Relaxed structures: InAl3As2Sb2

In InAl3As2Sb2, one As atom in 8 (next to 4 Al) was replaced by Ge or Sn. All runs used one cell of 32 atoms, in which the atoms and the lattice relaxed.

InAl3As2Sb2 (P3m1), relaxed in GAM (VASP):
{"group": "P3m1", "cell": {"a": 4.332, "c": 14.342}, "sites": [["Al", "1a", 0, 0, 0.7638], ["Al", "1b", "1/3", "2/3", 0.5072], ["Al", "1b", "1/3", "2/3", 0.9915], ["As", "1a", 0, 0, 0.0442], ["As", "1b", "1/3", "2/3", 0.8159], ["In", "1a", 0, 0, 0.2333], ["Sb", "1a", 0, 0, 0.5735], ["Sb", "1b", "1/3", "2/3", 0.3186]]}

Ge substituting for As (next to 4 Al) in InAl3As2Sb2 (P3m1), 1 in 8, relaxed in r2SCAN (our DFT code):
{"group": "P3m1", "cell": {"a": 8.444, "c": 14.172}, "sites": [["Al", "1a", 0, 0, 0.0121], ["Al", "1a", 0, 0, 0.4915], ["Al", "1c", "2/3", "1/3", 0.232], ["Al", "3d", 0.002, 0.501, 0.0099], ["Al", "3d", 0.1633, 0.3266, 0.2326], ["Al", "3d", 0.5001, 0.0002, 0.4923], ["As", "1c", "2/3", "1/3", 0.9583], ["As", "3d", 0.0022, 0.5011, 0.1844], ["As", "3d", 0.1667, 0.3334, 0.9556], ["Ge", "1a", 0, 0, 0.1845], ["In", "1c", "2/3", "1/3", 0.7736], ["In", "3d", 0.1674, 0.3349, 0.7714], ["Sb", "1a", 0, 0, 0.6805], ["Sb", "1c", "2/3", "1/3", 0.4231], ["Sb", "3d", 0.1673, 0.3347, 0.4243], ["Sb", "3d", 0.5009, 0.0019, 0.6804]]}

Ge substituting for As (next to 4 Al) in InAl3As2Sb2 (P3m1), 1 in 8, relaxed in PBEsol (our DFT code):
{"group": "P3m1", "cell": {"a": 8.421, "c": 14.111}, "sites": [["Al", "1a", 0, 0, 0.0118], ["Al", "1a", 0, 0, 0.4915], ["Al", "1c", "2/3", "1/3", 0.2313], ["Al", "3d", 0.0023, 0.5011, 0.0096], ["Al", "3d", 0.1635, 0.3269, 0.2323], ["Al", "3d", 0.5002, 0.0004, 0.4923], ["As", "1c", "2/3", "1/3", 0.9592], ["As", "3d", 0.0026, 0.5013, 0.1848], ["As", "3d", 0.1666, 0.3331, 0.9558], ["Ge", "1a", 0, 0, 0.1849], ["In", "1c", "2/3", "1/3", 0.7744], ["In", "3d", 0.1675, 0.3351, 0.7714], ["Sb", "1a", 0, 0, 0.6806], ["Sb", "1c", "2/3", "1/3", 0.4225], ["Sb", "3d", 0.1674, 0.3348, 0.4239], ["Sb", "3d", 0.5012, 0.0025, 0.6806]]}

Ge substituting for As (next to 4 Al) in InAl3As2Sb2 (P3m1), 1 in 8, relaxed in GAM (VASP):
{"group": "P3m1", "cell": {"a": 8.63, "c": 14.435}, "sites": [["Al", "1a", 0, 0, 0.0117], ["Al", "1a", 0, 0, 0.4911], ["Al", "1c", "2/3", "1/3", 0.2335], ["Al", "3d", 0, 0.5, 0.4917], ["Al", "3d", 0.0021, 0.501, 0.0107], ["Al", "3d", 0.1639, 0.3277, 0.2339], ["As", "1c", "2/3", "1/3", 0.9582], ["As", "3d", 0.0022, 0.5011, 0.1849], ["As", "3d", 0.1669, 0.3338, 0.9554], ["Ge", "1a", 0, 0, 0.1849], ["In", "1c", "2/3", "1/3", 0.772], ["In", "3d", 0.1676, 0.3352, 0.7698], ["Sb", "1a", 0, 0, 0.6797], ["Sb", "1c", "2/3", "1/3", 0.4243], ["Sb", "3d", 0.1674, 0.3347, 0.4251], ["Sb", "3d", 0.501, 0.0019, 0.6795]]}

Sn substituting for As (next to 4 Al) in InAl3As2Sb2 (P3m1), 1 in 8, relaxed in r2SCAN (our DFT code):
{"group": "P3m1", "cell": {"a": 8.498, "c": 14.214}, "sites": [["Al", "1a", 0, 0, 0.0024], ["Al", "1a", 0, 0, 0.4909], ["Al", "1c", "2/3", "1/3", 0.233], ["Al", "3d", 0.003, 0.5015, 0.0089], ["Al", "3d", 0.1711, 0.3422, 0.2366], ["Al", "3d", 0.5009, 0.0019, 0.494], ["As", "1c", "2/3", "1/3", 0.9597], ["As", "3d", 0.0022, 0.5011, 0.1839], ["As", "3d", 0.1677, 0.3354, 0.9527], ["In", "1c", "2/3", "1/3", 0.775], ["In", "3d", 0.1682, 0.3365, 0.7686], ["Sb", "1a", 0, 0, 0.6802], ["Sb", "1c", "2/3", "1/3", 0.4234], ["Sb", "3d", 0.1687, 0.3373, 0.427], ["Sb", "3d", 0.5024, 0.0048, 0.6811], ["Sn", "1a", 0, 0, 0.1853]]}

Sn substituting for As (next to 4 Al) in InAl3As2Sb2 (P3m1), 1 in 8, relaxed in PBEsol (our DFT code):
{"group": "P3m1", "cell": {"a": 8.474, "c": 14.15}, "sites": [["Al", "1a", 0, 0, 0.0023], ["Al", "1a", 0, 0, 0.4905], ["Al", "1c", "2/3", "1/3", 0.232], ["Al", "3d", 0.0035, 0.5017, 0.0086], ["Al", "3d", 0.1712, 0.3424, 0.2362], ["Al", "3d", 0.5012, 0.0024, 0.494], ["As", "1c", "2/3", "1/3", 0.9609], ["As", "3d", 0.0022, 0.5011, 0.1841], ["As", "3d", 0.1675, 0.335, 0.9529], ["In", "1c", "2/3", "1/3", 0.7762], ["In", "3d", 0.1683, 0.3367, 0.7685], ["Sb", "1a", 0, 0, 0.6801], ["Sb", "1c", "2/3", "1/3", 0.4226], ["Sb", "3d", 0.1688, 0.3376, 0.4268], ["Sb", "3d", 0.5029, 0.0057, 0.6813], ["Sn", "1a", 0, 0, 0.1858]]}

Sn substituting for As (next to 4 Al) in InAl3As2Sb2 (P3m1), 1 in 8, relaxed in GAM (VASP):
{"group": "P3m1", "cell": {"a": 8.686, "c": 14.48}, "sites": [["Al", "1a", 0, 0, 0.0024], ["Al", "1a", 0, 0, 0.4907], ["Al", "1c", "2/3", "1/3", 0.2348], ["Al", "3d", 0.0029, 0.5015, 0.0098], ["Al", "3d", 0.1715, 0.3429, 0.2376], ["Al", "3d", 0.5006, 0.0012, 0.4934], ["As", "1c", "2/3", "1/3", 0.9591], ["As", "3d", 0.0027, 0.5013, 0.1846], ["As", "3d", 0.1677, 0.3354, 0.9527], ["In", "1c", "2/3", "1/3", 0.7726], ["In", "3d", 0.1683, 0.3367, 0.7672], ["Sb", "1a", 0, 0, 0.6795], ["Sb", "1c", "2/3", "1/3", 0.425], ["Sb", "3d", 0.1686, 0.3372, 0.4275], ["Sb", "3d", 0.5021, 0.0041, 0.6801], ["Sn", "1a", 0, 0, 0.1857]]}
